Relaxed structures: TaWSi4

Films of TaWSi4 with (100) faces were cut to different thicknesses. Each has the bulk's composition, and bare surfaces. Indices refer to the conventional cell of the ordered crystal (C2/m). On the tetragonal axes of the simpler crystal in which Ta and W aren't told apart, (100) is of the type {001}. The in-plane lattice was held at the bulk's, and all atoms relaxed.

TaWSi4 (C2/m), relaxed in PBEsol (GPAW):
{"group": "C2/m", "cell": {"a": 8.612, "b": 3.231, "c": 6.474, "beta": 112.0}, "sites": [["Si", "4i", 0.1666, 0.5, 0.8367], ["Si", "4i", 0.1666, 0.5, 0.3292], ["Ta", "2c", 0, 0, 0.5], ["W", "2a", 0, 0, 0]]}

The (100) surface of TaWSi4 (C2/m), 4.0 Å film, relaxed in PBEsol (GPAW):
6
Lattice="3.231 0 0 0 6.4738 0 0 0 15.6612" pbc="T T F"
Si 0 3.342 6.586
Si 0 6.378 6.587
Ta 1.616 1.623 7.831
W 1.616 4.86 7.831
Si 0 3.342 9.075
Si 0 6.378 9.075

The (100) surface of TaWSi4 (C2/m), 8.0 Å film, relaxed in PBEsol (GPAW):
12
Lattice="3.231 0 0 0 6.4738 0 0 0 19.6535" pbc="T T F"
Si 0 3.392 6.618
Si 0 6.342 6.652
Ta 1.616 1.623 7.767
W 1.616 4.864 7.928
Si 0 0.013 9.201
Si 0 3.242 9.167
Si 1.616 1.62 10.452
Si 1.616 4.864 10.487
W 0 3.243 11.725
Ta 0 0.01 11.886
Si 1.616 1.765 13.002
Si 1.616 4.715 13.035

The (100) surface of TaWSi4 (C2/m), 12.0 Å film, relaxed in PBEsol (GPAW):
18
Lattice="3.231 0 0 0 6.4738 0 0 0 23.6458" pbc="T T F"
Si 0 3.409 6.618
Si 0 6.321 6.642
Ta 1.616 1.634 7.748
W 1.616 4.854 7.944
Si 0 0.014 9.174
Si 0 3.237 9.178
Si 1.616 1.65 10.474
Si 1.616 4.837 10.511
Ta 0 0.01 11.823
W 0 3.247 11.823
Si 1.616 1.657 13.135
Si 1.616 4.843 13.172
Si 0 0.005 14.471
Si 0 3.257 14.468
W 1.616 1.64 15.702
Ta 1.616 4.859 15.898
Si 0 0.172 17.004
Si 0 3.084 17.027

The (100) surface of TaWSi4 (C2/m), 16.0 Å film, relaxed in PBEsol (GPAW):
24
Lattice="3.231 0 0 0 6.4738 0 0 0 27.638" pbc="T T F"
Si 0 3.403 6.621
Si 0 6.33 6.649
Ta 1.616 1.635 7.754
W 1.616 4.852 7.939
Si 0 0.013 9.181
Si 0 3.237 9.184
Si 1.616 1.647 10.475
Si 1.616 4.837 10.514
Ta 0 0.019 11.821
W 0 3.238 11.822
Si 1.616 4.837 13.149
Si 1.616 1.65 13.152
Si 0 0.042 14.489
Si 0 3.23 14.486
W 1.616 1.642 15.816
Ta 1.616 4.861 15.817
Si 0 0.043 17.124
Si 0 3.232 17.163
Si 1.616 1.642 18.454
Si 1.616 4.866 18.457
W 0 0.027 19.699
Ta 0 3.245 19.884
Si 1.616 1.477 21.017
Si 1.616 5.023 20.989
